Relaxed structures: WMo2VC4

In WMo2VC4, every Mo atom was replaced by Ti, Nb or Ru. Each began in the structure of WMo2VC4, and the atoms and the lattice relaxed within its symmetry.

WMo2VC4 (Pmm2), relaxed in PBEsol:
{"group": "Pmm2", "cell": {"a": 2.872, "b": 5.55, "c": 4.98}, "sites": [["C", "2g", 0, 0.2475, 0.0042], ["C", "2h", 0.5, 0.2473, 0.4964], ["Mo", "1c", 0.5, 0, 0.8327], ["Mo", "1d", 0.5, 0.5, 0.8327], ["V", "1a", 0, 0, 0.3332], ["W", "1b", 0, 0.5, 0.3336]]}

WTi2VC4 (Pmm2), relaxed in PBEsol:
{"group": "Pmm2", "cell": {"a": 2.922, "b": 5.436, "c": 5.085}, "sites": [["C", "2g", 0, 0.2456, 0.0131], ["C", "2h", 0.5, 0.2463, 0.4866], ["Ti", "1c", 0.5, 0, 0.8368], ["Ti", "1d", 0.5, 0.5, 0.8408], ["V", "1a", 0, 0, 0.3262], ["W", "1b", 0, 0.5, 0.3302]]}

WNb2VC4 (Pmm2), relaxed in r2SCAN:
{"group": "Pmm2", "cell": {"a": 2.972, "b": 5.611, "c": 5.149}, "sites": [["C", "2g", 0, 0.2438, 0.0141], ["C", "2h", 0.5, 0.2512, 0.4875], ["Nb", "1c", 0.5, 0, 0.8269], ["Nb", "1d", 0.5, 0.5, 0.8399], ["V", "1a", 0, 0, 0.3315], ["W", "1b", 0, 0.5, 0.332]]}

WNb2VC4 (Pmm2), relaxed in PBEsol:
{"group": "Pmm2", "cell": {"a": 2.946, "b": 5.602, "c": 5.098}, "sites": [["C", "2g", 0, 0.2459, 0.014], ["C", "2h", 0.5, 0.2491, 0.4869], ["Nb", "1c", 0.5, 0, 0.8311], ["Nb", "1d", 0.5, 0.5, 0.8366], ["V", "1a", 0, 0, 0.331], ["W", "1b", 0, 0.5, 0.3329]]}

WRu2VC4 (Pmm2), relaxed in PBEsol:
{"group": "Pmm2", "cell": {"a": 2.813, "b": 5.471, "c": 4.953}, "sites": [["C", "2g", 0, 0.2453, 0.0063], ["C", "2h", 0.5, 0.2436, 0.4884], ["Ru", "1c", 0.5, 0, 0.8358], ["Ru", "1d", 0.5, 0.5, 0.836], ["V", "1a", 0, 0, 0.3362], ["W", "1b", 0, 0.5, 0.336]]}

WTi2VC4 (Pmm2), held on the lattice of WMo2VC4, relaxed in r2SCAN:
{"group": "Pmm2", "cell": {"a": 2.891, "b": 5.568, "c": 5.014}, "sites": [["C", "2g", 0, 0.2437, 0.0114], ["C", "2h", 0.5, 0.2472, 0.4878], ["Ti", "1c", 0.5, 0, 0.8337], ["Ti", "1d", 0.5, 0.5, 0.8468], ["V", "1a", 0, 0, 0.3241], ["W", "1b", 0, 0.5, 0.3303]]}

WTi2VC4 (Pmm2), held on the lattice of WMo2VC4, relaxed in PBEsol:
{"group": "Pmm2", "cell": {"a": 2.872, "b": 5.55, "c": 4.98}, "sites": [["C", "2g", 0, 0.2454, 0.0118], ["C", "2h", 0.5, 0.2462, 0.4875], ["Ti", "1c", 0.5, 0, 0.8361], ["Ti", "1d", 0.5, 0.5, 0.8406], ["V", "1a", 0, 0, 0.3272], ["W", "1b", 0, 0.5, 0.331]]}
